Relaxed structures: Pd5InAs

In Pd5InAs, one Pd atom in 20 (12-fold site) was replaced by Co or Pt. All runs used one cell of 28 atoms, in which the atoms and the lattice relaxed.

Pd5InAs (P4/mmm), relaxed in PBEsol (VASP):
{"group": "P4/mmm", "cell": {"a": 3.987, "c": 6.97}, "sites": [["As", "1b", 0, 0, 0.5], ["In", "1c", 0.5, 0.5, 0], ["Pd", "1a", 0, 0, 0], ["Pd", "4i", 0, 0.5, 0.2881]]}

Co substituting for Pd (12-fold site) in Pd5InAs (P4/mmm), 1 in 20, spin-polarized, relaxed in PBEsol (VASP):
{"group": "I4/mmm", "cell": {"a": 7.96, "c": 13.89}, "sites": [["As", "4d", 0, 0.5, 0.25], ["As", "4e", 0, 0, 0.2498], ["Co", "2a", 0, 0, 0], ["In", "8h", 0.249, 0.249, 0], ["Pd", "2b", 0, 0, 0.5], ["Pd", "4c", 0, 0.5, 0], ["Pd", "16n", 0, 0.2475, 0.1418], ["Pd", "16n", 0, 0.2506, 0.3554]]}

Pt substituting for Pd (12-fold site) in Pd5InAs (P4/mmm), 1 in 20, relaxed in PBEsol (VASP):
{"group": "I4/mmm", "cell": {"a": 7.975, "c": 13.953}, "sites": [["As", "4d", 0, 0.5, 0.25], ["As", "4e", 0, 0, 0.2512], ["In", "8h", 0.2496, 0.2496, 0.5], ["Pd", "2b", 0, 0, 0.5], ["Pd", "4c", 0, 0.5, 0], ["Pd", "16n", 0, 0.2495, 0.1443], ["Pd", "16n", 0, 0.2504, 0.3561], ["Pt", "2a", 0, 0, 0]]}
